Relaxed structures: Hg2SO4

Biaxial strain was applied to Hg2SO4 in the (001) plane. Positive strain is tensile. The atoms and the rest of the lattice relaxed, so that the only stress is the imposed one.

Hg2SO4 (P2/c), -1.2% biaxial strain in the (001) plane, relaxed in r2SCAN+D3(BJ) (VASP):
{"group": "P2/c", "cell": {"a": 6.26, "b": 4.341, "c": 8.5, "beta": 93.13}, "sites": [["Hg", "4g", 0.1909, 0.0624, 0.4696], ["O", "4g", 0.3028, 0.3804, 0.7396], ["O", "4g", 0.4988, 0.2351, 0.3928], ["S", "2f", 0.5, 0.4411, 0.25]]}

Hg2SO4 (P2/c), -1.2% biaxial strain in the (001) plane, relaxed in rev-vdW-DF2 (VASP):
{"group": "P2/c", "cell": {"a": 6.279, "b": 4.386, "c": 8.604, "beta": 93.18}, "sites": [["Hg", "4g", 0.1909, 0.0664, 0.4687], ["O", "4g", 0.3011, 0.3791, 0.7391], ["O", "4g", 0.4992, 0.2376, 0.3929], ["S", "2f", 0.5, 0.4436, 0.25]]}

Hg2SO4 (P2/c), +1.2% biaxial strain in the (001) plane, relaxed in r2SCAN+D3(BJ) (VASP):
{"group": "P2/c", "cell": {"a": 6.411, "b": 4.446, "c": 8.234, "beta": 91.84}, "sites": [["Hg", "4g", 0.1927, 0.0545, 0.4787], ["O", "4g", 0.3078, 0.3894, 0.7415], ["O", "4g", 0.4969, 0.2331, 0.3969], ["S", "2f", 0.5, 0.4354, 0.25]]}

Hg2SO4 (P2/c), +1.2% biaxial strain in the (001) plane, relaxed in rev-vdW-DF2 (VASP):
{"group": "P2/c", "cell": {"a": 6.431, "b": 4.492, "c": 8.343, "beta": 91.98}, "sites": [["Hg", "4g", 0.1925, 0.0598, 0.4772], ["O", "4g", 0.3061, 0.3887, 0.7407], ["O", "4g", 0.497, 0.235, 0.3968], ["S", "2f", 0.5, 0.4373, 0.25]]}

Hg2SO4 (P2/c), +2.4% biaxial strain in the (001) plane, relaxed in r2SCAN+D3(BJ) (VASP):
{"group": "P2/c", "cell": {"a": 6.487, "b": 4.499, "c": 8.119, "beta": 91.42}, "sites": [["Hg", "4g", 0.1928, 0.0516, 0.4821], ["O", "4g", 0.31, 0.3941, 0.7417], ["O", "4g", 0.4956, 0.232, 0.3988], ["S", "2f", 0.5, 0.4324, 0.25]]}

Hg2SO4 (P2/c), +2.4% biaxial strain in the (001) plane, relaxed in rev-vdW-DF2 (VASP):
{"group": "P2/c", "cell": {"a": 6.507, "b": 4.545, "c": 8.228, "beta": 91.56}, "sites": [["Hg", "4g", 0.1927, 0.0574, 0.4805], ["O", "4g", 0.3084, 0.3934, 0.7409], ["O", "4g", 0.4957, 0.2339, 0.3986], ["S", "2f", 0.5, 0.4343, 0.25]]}

Hg2SO4 (P2/c), +2.4% biaxial strain in the (001) plane, other dimensions held, relaxed in r2SCAN+D3(BJ) (VASP):
{"group": "P2/c", "cell": {"a": 6.488, "b": 4.499, "c": 8.363, "beta": 92.5}, "sites": [["Hg", "4g", 0.1921, 0.0554, 0.4797], ["O", "4g", 0.31, 0.3994, 0.7369], ["O", "4g", 0.4928, 0.2272, 0.395], ["S", "2f", 0.5, 0.4274, 0.25]]}

Hg2SO4 (P2/c), +2.4% biaxial strain in the (001) plane, other dimensions held, relaxed in rev-vdW-DF2 (VASP):
{"group": "P2/c", "cell": {"a": 6.508, "b": 4.545, "c": 8.469, "beta": 92.6}, "sites": [["Hg", "4g", 0.192, 0.0605, 0.478], ["O", "4g", 0.3084, 0.3986, 0.7363], ["O", "4g", 0.493, 0.2294, 0.3949], ["S", "2f", 0.5, 0.4295, 0.25]]}
